Relaxed structures: Ga24Al8AsN27P4

A second As atom was put on N sites at different distances from the first, in As-doped Ga6Al2N7P. All runs used one cell of 64 atoms, in which the atoms and the lattice relaxed.

Ga24Al8AsN27P4 (P3m1), relaxed in r2SCAN:
{"group": "P3m1", "cell": {"a": 6.529, "c": 21.515}, "sites": [["Al", "1b", "1/3", "2/3", 0.2684], ["Al", "1b", "1/3", "2/3", 0.5062], ["Al", "3d", 0.3318, 0.1659, 0.2708], ["Al", "3d", 0.3714, 0.1857, 0.5012], ["As", "1a", 0, 0, 0.537], ["Ga", "1a", 0, 0, 0.1064], ["Ga", "1a", 0, 0, 0.3893], ["Ga", "1a", 0, 0, 0.6425], ["Ga", "1a", 0, 0, 0.8676], ["Ga", "1b", "1/3", "2/3", 0.7469], ["Ga", "1b", "1/3", "2/3", 0.9883], ["Ga", "3d", 0.0017, 0.5009, 0.8687], ["Ga", "3d", 0.0032, 0.5016, 0.3848], ["Ga", "3d", 0.3331, 0.1666, 0.9875], ["Ga", "3d", 0.3395, 0.1697, 0.7502], ["Ga", "3d", 0.501, 0.0021, 0.1064], ["Ga", "3d", 0.5015, 0.0031, 0.6261], ["N", "1a", 0, 0, 0.0162], ["N", "1a", 0, 0, 0.2959], ["N", "1a", 0, 0, 0.7761], ["N", "1b", "1/3", "2/3", 0.4162], ["N", "1b", "1/3", "2/3", 0.6536], ["N", "1b", "1/3", "2/3", 0.8978], ["N", "3d", 0.002, 0.501, 0.2934], ["N", "3d", 0.003, 0.5015, 0.7779], ["N", "3d", 0.333, 0.1665, 0.8967], ["N", "3d", 0.3413, 0.1706, 0.4128], ["N", "3d", 0.3425, 0.1712, 0.6597], ["N", "3d", 0.5004, 0.0008, 0.0162], ["N", "3d", 0.5013, 0.0027, 0.5316], ["P", "1b", "1/3", "2/3", 0.1586], ["P", "3d", 0.3326, 0.1663, 0.1603]]}

Ga24Al8AsN27P4 (P3m1), relaxed in PBEsol:
{"group": "P3m1", "cell": {"a": 6.52, "c": 21.557}, "sites": [["Al", "1b", "1/3", "2/3", 0.2689], ["Al", "1b", "1/3", "2/3", 0.5067], ["Al", "3d", 0.3316, 0.1658, 0.2716], ["Al", "3d", 0.3725, 0.1863, 0.5012], ["As", "1a", 0, 0, 0.5371], ["Ga", "1a", 0, 0, 0.1057], ["Ga", "1a", 0, 0, 0.3899], ["Ga", "1a", 0, 0, 0.6426], ["Ga", "1a", 0, 0, 0.8673], ["Ga", "1b", "1/3", "2/3", 0.7467], ["Ga", "1b", "1/3", "2/3", 0.9879], ["Ga", "3d", 0.0017, 0.5009, 0.8684], ["Ga", "3d", 0.0035, 0.5017, 0.385], ["Ga", "3d", 0.3331, 0.1665, 0.987], ["Ga", "3d", 0.3396, 0.1698, 0.75], ["Ga", "3d", 0.5013, 0.0026, 0.1057], ["Ga", "3d", 0.5014, 0.0029, 0.626], ["N", "1a", 0, 0, 0.016], ["N", "1a", 0, 0, 0.2964], ["N", "1a", 0, 0, 0.7758], ["N", "1b", "1/3", "2/3", 0.4164], ["N", "1b", "1/3", "2/3", 0.6537], ["N", "1b", "1/3", "2/3", 0.8976], ["N", "3d", 0.0022, 0.5011, 0.2936], ["N", "3d", 0.0032, 0.5016, 0.7778], ["N", "3d", 0.333, 0.1665, 0.8964], ["N", "3d", 0.3414, 0.1707, 0.4128], ["N", "3d", 0.3426, 0.1713, 0.6596], ["N", "3d", 0.5004, 0.0008, 0.016], ["N", "3d", 0.5008, 0.0017, 0.5321], ["P", "1b", "1/3", "2/3", 0.1589], ["P", "3d", 0.3325, 0.1663, 0.161]]}

Ga12Al4AsN13P2 (Pm), close pair, relaxed in r2SCAN:
{"group": "Pm", "cell": {"a": 5.709, "b": 3.29, "c": 21.707, "beta": 90.06}, "sites": [["Al", "1a", 0.3305, 0, 0.7314], ["Al", "1a", 0.3743, 0, 0.5069], ["Al", "1b", 0.7935, 0.5, 0.5002], ["Al", "1b", 0.8337, 0.5, 0.734], ["As", "1b", 0.1645, 0.5, 0.4628], ["Ga", "1a", 0.3332, 0, 0.0116], ["Ga", "1a", 0.3395, 0, 0.2449], ["Ga", "1a", 0.6639, 0, 0.894], ["Ga", "1a", 0.6662, 0, 0.3722], ["Ga", "1a", 0.6688, 0, 0.1285], ["Ga", "1a", 0.6694, 0, 0.6208], ["Ga", "1b", 0.1619, 0.5, 0.6163], ["Ga", "1b", 0.1655, 0.5, 0.1294], ["Ga", "1b", 0.168, 0.5, 0.894], ["Ga", "1b", 0.1724, 0.5, 0.3566], ["Ga", "1b", 0.8285, 0.5, 0.2482], ["Ga", "1b", 0.8336, 0.5, 0.0109], ["N", "1a", 0.3336, 0, 0.1017], ["N", "1a", 0.3387, 0, 0.5936], ["N", "1a", 0.344, 0, 0.3342], ["N", "1a", 0.6657, 0, 0.9835], ["N", "1a", 0.6673, 0, 0.7107], ["N", "1a", 0.6677, 0, 0.4701], ["N", "1a", 0.6701, 0, 0.2183], ["N", "1b", 0.1629, 0.5, 0.7082], ["N", "1b", 0.1648, 0.5, 0.2199], ["N", "1b", 0.1672, 0.5, 0.9835], ["N", "1b", 0.8236, 0.5, 0.5894], ["N", "1b", 0.8272, 0.5, 0.3396], ["N", "1b", 0.8342, 0.5, 0.1007], ["P", "1a", 0.3321, 0, 0.8411], ["P", "1b", 0.8336, 0.5, 0.8429]]}

Ga12Al4AsN13P2 (Pm), close pair, relaxed in PBEsol:
{"group": "Pm", "cell": {"a": 5.705, "b": 3.277, "c": 21.79, "beta": 90.09}, "sites": [["Al", "1a", 0.3294, 0, 0.7308], ["Al", "1a", 0.3763, 0, 0.5079], ["Al", "1b", 0.7909, 0.5, 0.5003], ["Al", "1b", 0.8329, 0.5, 0.7336], ["As", "1b", 0.1625, 0.5, 0.4619], ["Ga", "1a", 0.3337, 0, 0.0122], ["Ga", "1a", 0.3406, 0, 0.2448], ["Ga", "1a", 0.6636, 0, 0.8949], ["Ga", "1a", 0.6673, 0, 0.372], ["Ga", "1a", 0.6685, 0, 0.6208], ["Ga", "1a", 0.6694, 0, 0.1287], ["Ga", "1b", 0.1601, 0.5, 0.6163], ["Ga", "1b", 0.1661, 0.5, 0.1297], ["Ga", "1b", 0.1685, 0.5, 0.8949], ["Ga", "1b", 0.1729, 0.5, 0.3556], ["Ga", "1b", 0.8292, 0.5, 0.2482], ["Ga", "1b", 0.8342, 0.5, 0.0114], ["N", "1a", 0.3345, 0, 0.1019], ["N", "1a", 0.3373, 0, 0.594], ["N", "1a", 0.3454, 0, 0.334], ["N", "1a", 0.6658, 0, 0.9838], ["N", "1a", 0.6661, 0, 0.7106], ["N", "1a", 0.6672, 0, 0.4693], ["N", "1a", 0.6707, 0, 0.2182], ["N", "1b", 0.1615, 0.5, 0.7081], ["N", "1b", 0.1653, 0.5, 0.2199], ["N", "1b", 0.1673, 0.5, 0.9838], ["N", "1b", 0.8227, 0.5, 0.5893], ["N", "1b", 0.8283, 0.5, 0.3393], ["N", "1b", 0.8351, 0.5, 0.1008], ["P", "1a", 0.3327, 0, 0.8405], ["P", "1b", 0.8342, 0.5, 0.8425]]}

Ga12Al4AsN13P2 (P3m1), middle pair, relaxed in r2SCAN:
{"group": "P3m1", "cell": {"a": 6.582, "c": 21.679}, "sites": [["Al", "1b", "1/3", "2/3", 0.2675], ["Al", "1b", "1/3", "2/3", 0.5045], ["Al", "3d", 0.3323, 0.1661, 0.2698], ["Al", "3d", 0.3683, 0.1841, 0.4965], ["As", "1a", 0, 0, 0.5361], ["As", "1b", "1/3", "2/3", 0.6555], ["Ga", "1a", 0, 0, 0.1081], ["Ga", "1a", 0, 0, 0.3857], ["Ga", "1a", 0, 0, 0.6421], ["Ga", "1a", 0, 0, 0.8692], ["Ga", "1b", "1/3", "2/3", 0.7628], ["Ga", "1b", "1/3", "2/3", 0.9898], ["Ga", "3d", 0.0042, 0.5021, 0.3827], ["Ga", "3d", 0.3317, 0.1659, 0.99], ["Ga", "3d", 0.3414, 0.1707, 0.7511], ["Ga", "3d", 0.5007, 0.0014, 0.1073], ["Ga", "3d", 0.5018, 0.0036, 0.873], ["Ga", "3d", 0.5193, 0.0387, 0.6201], ["N", "1a", 0, 0, 0.0186], ["N", "1a", 0, 0, 0.2936], ["N", "1a", 0, 0, 0.777], ["N", "1b", "1/3", "2/3", 0.4143], ["N", "1b", "1/3", "2/3", 0.8996], ["N", "3d", 0.0023, 0.5012, 0.2919], ["N", "3d", 0.3307, 0.1654, 0.9001], ["N", "3d", 0.3391, 0.1695, 0.4092], ["N", "3d", 0.3433, 0.1717, 0.6601], ["N", "3d", 0.5002, 0.0004, 0.0177], ["N", "3d", 0.5024, 0.0048, 0.7834], ["N", "3d", 0.505, 0.0101, 0.526], ["P", "1b", "1/3", "2/3", 0.1585], ["P", "3d", 0.3336, 0.1668, 0.1601]]}

Ga12Al4AsN13P2 (P3m1), middle pair, relaxed in PBEsol:
{"group": "P3m1", "cell": {"a": 6.572, "c": 21.72}, "sites": [["Al", "1b", "1/3", "2/3", 0.2681], ["Al", "1b", "1/3", "2/3", 0.5051], ["Al", "3d", 0.3322, 0.1661, 0.2708], ["Al", "3d", 0.3685, 0.1842, 0.4965], ["As", "1a", 0, 0, 0.5366], ["As", "1b", "1/3", "2/3", 0.6553], ["Ga", "1a", 0, 0, 0.1074], ["Ga", "1a", 0, 0, 0.3863], ["Ga", "1a", 0, 0, 0.6426], ["Ga", "1a", 0, 0, 0.8687], ["Ga", "1b", "1/3", "2/3", 0.7627], ["Ga", "1b", "1/3", "2/3", 0.9894], ["Ga", "3d", 0.0047, 0.5024, 0.3831], ["Ga", "3d", 0.3317, 0.1659, 0.9896], ["Ga", "3d", 0.3414, 0.1707, 0.7509], ["Ga", "3d", 0.5009, 0.0018, 0.1066], ["Ga", "3d", 0.5018, 0.0037, 0.8726], ["Ga", "3d", 0.5197, 0.0394, 0.6198], ["N", "1a", 0, 0, 0.0184], ["N", "1a", 0, 0, 0.2941], ["N", "1a", 0, 0, 0.7767], ["N", "1b", "1/3", "2/3", 0.4145], ["N", "1b", "1/3", "2/3", 0.8993], ["N", "3d", 0.0025, 0.5012, 0.2922], ["N", "3d", 0.3306, 0.1653, 0.8999], ["N", "3d", 0.339, 0.1695, 0.409], ["N", "3d", 0.3431, 0.1716, 0.6601], ["N", "3d", 0.5002, 0.0004, 0.0174], ["N", "3d", 0.5024, 0.0048, 0.7833], ["N", "3d", 0.5045, 0.0091, 0.5261], ["P", "1b", "1/3", "2/3", 0.159], ["P", "3d", 0.3336, 0.1668, 0.1608]]}

Ga12Al4AsN13P2 (P3m1), far pair, relaxed in r2SCAN:
{"group": "P3m1", "cell": {"a": 6.585, "c": 21.67}, "sites": [["Al", "1b", "1/3", "2/3", 0.2696], ["Al", "1b", "1/3", "2/3", 0.5029], ["Al", "3d", 0.3318, 0.1659, 0.271], ["Al", "3d", 0.3695, 0.1848, 0.4991], ["As", "1a", 0, 0, 0.5363], ["As", "1a", 0, 0, 0.7786], ["Ga", "1a", 0, 0, 0.1079], ["Ga", "1a", 0, 0, 0.3882], ["Ga", "1a", 0, 0, 0.6424], ["Ga", "1a", 0, 0, 0.8846], ["Ga", "1b", "1/3", "2/3", 0.7459], ["Ga", "1b", "1/3", "2/3", 0.9895], ["Ga", "3d", 0.0005, 0.5002, 0.1093], ["Ga", "3d", 0.0023, 0.5012, 0.3839], ["Ga", "3d", 0.339, 0.1695, 0.992], ["Ga", "3d", 0.3735, 0.1868, 0.7441], ["Ga", "3d", 0.5004, 0.0007, 0.8697], ["Ga", "3d", 0.5007, 0.0014, 0.6214], ["N", "1a", 0, 0, 0.0178], ["N", "1a", 0, 0, 0.2956], ["N", "1b", "1/3", "2/3", 0.4139], ["N", "1b", "1/3", "2/3", 0.6513], ["N", "1b", "1/3", "2/3", 0.8983], ["N", "3d", 0.0014, 0.5007, 0.2933], ["N", "3d", 0.0017, 0.5009, 0.7778], ["N", "3d", 0.002, 0.501, 0.0197], ["N", "3d", 0.3407, 0.1704, 0.4115], ["N", "3d", 0.3409, 0.1705, 0.9024], ["N", "3d", 0.3495, 0.1748, 0.6544], ["N", "3d", 0.5009, 0.0018, 0.528], ["P", "1b", "1/3", "2/3", 0.1611], ["P", "3d", 0.332, 0.166, 0.1611]]}

Ga12Al4AsN13P2 (P3m1), far pair, relaxed in PBEsol:
{"group": "P3m1", "cell": {"a": 6.575, "c": 21.71}, "sites": [["Al", "1b", "1/3", "2/3", 0.2703], ["Al", "1b", "1/3", "2/3", 0.5033], ["Al", "3d", 0.3317, 0.1658, 0.2719], ["Al", "3d", 0.3702, 0.1851, 0.4992], ["As", "1a", 0, 0, 0.5369], ["As", "1a", 0, 0, 0.7784], ["Ga", "1a", 0, 0, 0.1071], ["Ga", "1a", 0, 0, 0.3889], ["Ga", "1a", 0, 0, 0.6431], ["Ga", "1a", 0, 0, 0.8844], ["Ga", "1b", "1/3", "2/3", 0.7456], ["Ga", "1b", "1/3", "2/3", 0.989], ["Ga", "3d", 0.0002, 0.5001, 0.1085], ["Ga", "3d", 0.0026, 0.5013, 0.3843], ["Ga", "3d", 0.3391, 0.1695, 0.9915], ["Ga", "3d", 0.3745, 0.1872, 0.7438], ["Ga", "3d", 0.5003, 0.0006, 0.8692], ["Ga", "3d", 0.5005, 0.001, 0.6212], ["N", "1a", 0, 0, 0.0175], ["N", "1a", 0, 0, 0.2961], ["N", "1b", "1/3", "2/3", 0.4141], ["N", "1b", "1/3", "2/3", 0.6513], ["N", "1b", "1/3", "2/3", 0.898], ["N", "3d", 0.0016, 0.5008, 0.2935], ["N", "3d", 0.0021, 0.5011, 0.0195], ["N", "3d", 0.0024, 0.5012, 0.7777], ["N", "3d", 0.3407, 0.1703, 0.4114], ["N", "3d", 0.3412, 0.1706, 0.902], ["N", "3d", 0.3497, 0.1749, 0.6543], ["N", "3d", 0.5004, 0.0008, 0.5282], ["P", "1b", "1/3", "2/3", 0.1616], ["P", "3d", 0.3318, 0.1659, 0.1618]]}
